Tetragonal Co3Cu3Sb2 from first principles

The starting structure is that of Ni3Fe (Pm-3m), with Fe replaced by Sb and Ni replaced by equal parts of Co and Cu in one ordered arrangement.

How was it computed?
The geometry is from PBEsol (Quantum ESPRESSO, 45 Ry cutoff) under symmetry constraints. Single-point runs followed with BLYP (VASP). Values from the machine-learned potential MACE-MPA-0 and r2SCAN (our DFT code) follow a separate relaxation.

Computing times, on virtual CPUs of a shared Intel Xeon (Granite Rapids) server
Method | k-points | One run
PBEsol (Quantum ESPRESSO) | 9×9×5 | 3.7 min on 8 CPUs
BLYP (VASP) | 9×9×5 | not given
r2SCAN (our DFT code) | 9×9×5 | not given
MACE-MPA-0 | n/a | under 1 s on 1 CPU
One run is the wall time to compute the 8-atom cell from scratch, at fixed geometry with those k-points, plus any analysis of its bands, orbitals and charges, which differs between methods.

The density of states is a broadened average over interpolated bands, and can be 20% or more from the value at the Fermi level itself. The spins were started parallel, and another order may lie lower.

What does the calculation predict?
Formation energy (eV/atom): PBEsol gives 0.149, MACE-MPA-0 gives 0.130
Spin moment per atom (μB): PBEsol gives 0.37, r2SCAN gives 0.54, BLYP gives 0.30
Volume per atom (Å³): PBEsol gives 13.04, MACE-MPA-0 gives 13.54
Bulk modulus (GPa): MACE-MPA-0 gives 139
Density of states at E_F (states/eV per atom): PBEsol gives 0.91, r2SCAN gives 0.45, BLYP gives 0.92

It has no band gap in PBEsol, and the states at the Fermi level are mainly Co d.

What is known of its stability?
At 0 K, MACE-MPA-0 finds no imaginary vibration in a supercell of 32 atoms. In PBEsol it is unstable against its elements.

Where are the atoms?
The crystal is tetragonal (P-4m2). Its primitive cell in POSCAR format:
Co3Cu3Sb2
1.0
3.7355 0 0
0 3.7355 0
0 0 7.4735
Co Cu Sb
3 3 2
Direct
0 0.5 0.2552
0.5 0.5 0.5
0.5 0 0.7448
0.5 0.5 0
0.5 0 0.2501
0 0.5 0.7499
0 0 0
0 0 0.5